Relaxed structures: Ti2SiGe

In Ti2SiGe, every Ge atom was replaced by V or Sn. Each began in the structure of Ti2SiGe, and the atoms and the lattice relaxed within its symmetry.

Ti2SiSn (Pmmm), held on the lattice of Ti2SiGe, relaxed in PBEsol (VASP):
{"group": "Pmmm", "cell": {"a": 3.628, "b": 3.769, "c": 4.346}, "sites": [["Si", "1f", 0.5, 0.5, 0], ["Sn", "1g", 0, 0.5, 0.5], ["Ti", "1a", 0, 0, 0], ["Ti", "1d", 0.5, 0, 0.5]]}
